Computed properties of GaB6P7 (R3m)

This crystal was derived from GaAl6P7 (R3m; itself made from AlP by substitution) by replacing Al by B.

Method
The DFT code relaxed the cell in PBEsol, with the DFT code's soft PAW datasets, plane waves to 420 eV, Gaussian smearing of 0.1 eV. A copy was also relaxed with the machine-learned potential MACE-MPA-0 and r2SCAN.

Computing times, on virtual CPUs of a shared Intel Xeon (Granite Rapids) server
Method | k-points | One run
PBEsol | 9×9×9 | 2.9 min on 1 CPU
r2SCAN | 9×9×9 | 2.1 min on 1 CPU
MACE-MPA-0 | n/a | under 1 s on 1 CPU
One run is the wall time to compute the 14-atom cell from scratch, at fixed geometry with those k-points, plus any analysis of its bands, orbitals and charges, which differs between methods.

The density of states is a broadened average over interpolated bands, and can be 20% or more from the value at the Fermi level itself. The orbitals' densities at the program's own Fermi level add up to more than the PBEsol density of states. Two such values in three are over 10% too low, and some by half. The formation energy's elemental references include orthorhombic P.

Structure
data_GaB6P7
_symmetry_space_group_name_H-M 'R3m'
_symmetry_Int_Tables_number 160
_cell_length_a 3.256
_cell_length_b 3.256
_cell_length_c 57.275
_cell_angle_alpha 90
_cell_angle_beta 90
_cell_angle_gamma 120
loop_
_atom_site_label
_atom_site_fract_x
_atom_site_fract_y
_atom_site_fract_z
B1 0 0 0.9988
B2 0 0 0.7109
B3 0 0 0.4229
B4 0 0 0.8627
B5 0 0 0.5747
B6 0 0 0.2868
P1 0 0 0.6766
P2 0 0 0.3886
P3 0 0 0.1006
P4 0 0 0.8286
P5 0 0 0.5405
P6 0 0 0.2526
P7 0 0 0.9646
Ga1 0 0 0.1412

Stability
At 0 K, PBEsol finds no imaginary vibration at the zone centre.

Properties
Property | PBEsol | MACE-MPA-0 | r2SCAN
Formation energy (eV/atom) | −0.317 | −0.299 | −0.359
Volume per atom (Å³) | 12.52 | 12.55 | 12.73
Bulk modulus (GPa) | n/a | 131 | n/a
Density of states within 0.4 eV of E_F (states/eV per atom) | 0.08 | n/a | 0.05
Highest phonon at Γ (cm⁻¹) | 793 | 611 | n/a

It has no band gap in PBEsol.